Relaxed structures: IrPt8

Films of IrPt8 with (001) faces were cut to different thicknesses. Each has the bulk's composition, and bare surfaces. The in-plane lattice was held at the bulk's, and all atoms relaxed.

IrPt8 (I4/mmm), relaxed in r2SCAN:
{"group": "I4/mmm", "cell": {"a": 8.345, "c": 3.921}, "sites": [["Ir", "2a", 0, 0, 0], ["Pt", "8h", 0.165, 0.165, 0.5], ["Pt", "8i", 0, 0.3315, 0]]}

The (001) surface of IrPt8 (I4/mmm), 3.9 Å film, relaxed in r2SCAN:
18
Lattice="8.3448 0 0 0 8.3448 0 0 0 14.9495" pbc="T T F"
Pt 1.575 1.575 6.247
Pt 6.769 1.575 6.247
Pt 1.575 6.769 6.247
Pt 6.769 6.769 6.247
Pt 4.172 1.636 6.736
Pt 1.636 4.172 6.736
Pt 6.709 4.172 6.736
Pt 4.172 6.709 6.736
Ir 4.172 4.172 7.333
Ir 0 0 7.617
Pt 2.537 0 8.214
Pt 5.808 0 8.214
Pt 0 2.537 8.214
Pt 0 5.808 8.214
Pt 2.597 2.597 8.703
Pt 5.748 2.597 8.703
Pt 2.597 5.748 8.703
Pt 5.748 5.748 8.703

The (001) surface of IrPt8 (I4/mmm), 3.9 Å film, relaxed in PBEsol:
18
Lattice="8.3004 0 0 0 8.3004 0 0 0 14.9495" pbc="T T F"
Pt 1.479 1.479 6.368
Pt 6.821 1.479 6.368
Pt 1.479 6.821 6.368
Pt 6.821 6.821 6.368
Pt 4.15 1.534 6.649
Pt 1.534 4.15 6.649
Pt 6.767 4.15 6.649
Pt 4.15 6.767 6.649
Ir 4.15 4.15 7.014
Ir 0 0 7.935
Pt 2.616 0 8.301
Pt 5.684 0 8.301
Pt 0 2.616 8.301
Pt 0 5.684 8.301
Pt 2.671 2.671 8.581
Pt 5.63 2.671 8.581
Pt 2.671 5.63 8.581
Pt 5.63 5.63 8.581

The (001) surface of IrPt8 (I4/mmm), 5.8 Å film, relaxed in r2SCAN:
27
Lattice="8.3448 0 0 0 8.3448 0 0 0 16.899" pbc="T T F"
Pt 4.172 1.423 6.545
Pt 1.423 4.172 6.545
Pt 6.922 4.172 6.545
Pt 4.172 6.922 6.545
Pt 1.377 1.377 6.551
Pt 6.968 1.377 6.551
Ir 4.172 4.172 6.625
Pt 1.377 6.968 6.551
Pt 6.968 6.968 6.551
Ir 0 0 8.449
Pt 2.786 0 8.449
Pt 5.559 0 8.449
Pt 0 2.786 8.449
Pt 2.789 2.789 8.449
Pt 5.556 2.789 8.449
Pt 0 5.559 8.449
Pt 2.789 5.556 8.449
Pt 5.556 5.556 8.449
Pt 1.377 1.377 10.348
Pt 6.968 1.377 10.348
Ir 4.172 4.172 10.274
Pt 1.377 6.968 10.348
Pt 6.968 6.968 10.348
Pt 4.172 1.423 10.354
Pt 1.423 4.172 10.354
Pt 6.922 4.172 10.354
Pt 4.172 6.922 10.354

The (001) surface of IrPt8 (I4/mmm), 5.8 Å film, relaxed in PBEsol:
27
Lattice="8.3004 0 0 0 8.3004 0 0 0 16.899" pbc="T T F"
Pt 1.372 1.372 6.561
Pt 4.15 1.412 6.553
Pt 6.928 1.372 6.561
Pt 1.412 4.15 6.553
Ir 4.15 4.15 6.629
Pt 6.888 4.15 6.553
Pt 1.372 6.928 6.561
Pt 4.15 6.888 6.553
Pt 6.928 6.928 6.561
Ir 0 0 8.449
Pt 2.77 0 8.449
Pt 5.53 0 8.449
Pt 0 2.77 8.449
Pt 2.773 2.773 8.449
Pt 5.528 2.773 8.449
Pt 0 5.53 8.449
Pt 2.773 5.528 8.449
Pt 5.528 5.528 8.449
Pt 1.372 1.372 10.338
Pt 4.15 1.412 10.346
Pt 6.928 1.372 10.338
Pt 1.412 4.15 10.346
Ir 4.15 4.15 10.27
Pt 6.888 4.15 10.346
Pt 1.372 6.928 10.338
Pt 4.15 6.888 10.346
Pt 6.928 6.928 10.338

The (001) surface of IrPt8 (I4/mmm), 7.8 Å film, relaxed in r2SCAN:
36
Lattice="8.3448 0 0 0 8.3448 0 0 0 18.8484" pbc="T T F"
Pt 1.395 1.395 6.534
Pt 6.95 1.395 6.534
Pt 4.172 1.453 6.55
Pt 1.453 4.172 6.55
Pt 6.891 4.172 6.55
Pt 1.395 6.95 6.534
Pt 4.172 6.891 6.55
Pt 6.95 6.95 6.534
Ir 4.172 4.172 6.647
Ir 0 0 8.38
Pt 2.784 0 8.428
Pt 5.561 0 8.428
Pt 0 2.784 8.428
Pt 0 5.561 8.428
Pt 2.797 2.797 8.5
Pt 5.547 2.797 8.5
Pt 2.797 5.547 8.5
Pt 5.547 5.547 8.5
Pt 1.375 1.375 10.349
Pt 6.97 1.375 10.349
Pt 1.375 6.97 10.349
Pt 6.97 6.97 10.349
Pt 4.172 1.388 10.42
Pt 1.388 4.172 10.42
Pt 6.957 4.172 10.42
Pt 4.172 6.957 10.42
Ir 4.172 4.172 10.468
Ir 0 0 12.201
Pt 2.719 0 12.298
Pt 5.626 0 12.298
Pt 0 2.719 12.298
Pt 2.777 2.777 12.315
Pt 5.567 2.777 12.315
Pt 0 5.626 12.298
Pt 2.777 5.567 12.315
Pt 5.567 5.567 12.315

The (001) surface of IrPt8 (I4/mmm), 7.8 Å film, relaxed in PBEsol:
36
Lattice="8.3004 0 0 0 8.3004 0 0 0 18.8484" pbc="T T F"
Pt 1.389 1.389 6.553
Pt 4.15 1.437 6.562
Pt 6.912 1.389 6.553
Pt 1.437 4.15 6.562
Ir 4.15 4.15 6.647
Pt 6.863 4.15 6.562
Pt 1.389 6.912 6.553
Pt 4.15 6.863 6.562
Pt 6.912 6.912 6.553
Ir 0 0 8.395
Pt 2.768 0 8.436
Pt 5.532 0 8.436
Pt 0 2.768 8.436
Pt 0 5.532 8.436
Pt 2.782 2.782 8.496
Pt 5.519 2.782 8.496
Pt 2.782 5.519 8.496
Pt 5.519 5.519 8.496
Pt 1.368 1.368 10.352
Pt 4.15 1.382 10.412
Pt 6.932 1.368 10.352
Pt 1.382 4.15 10.412
Pt 6.918 4.15 10.412
Pt 1.368 6.932 10.352
Pt 4.15 6.918 10.412
Pt 6.932 6.932 10.352
Ir 4.15 4.15 10.453
Ir 0 0 12.202
Pt 2.713 0 12.287
Pt 5.587 0 12.287
Pt 0 2.713 12.287
Pt 2.761 2.761 12.296
Pt 5.539 2.761 12.296
Pt 2.761 5.539 12.296
Pt 5.539 5.539 12.296
Pt 0 5.587 12.287
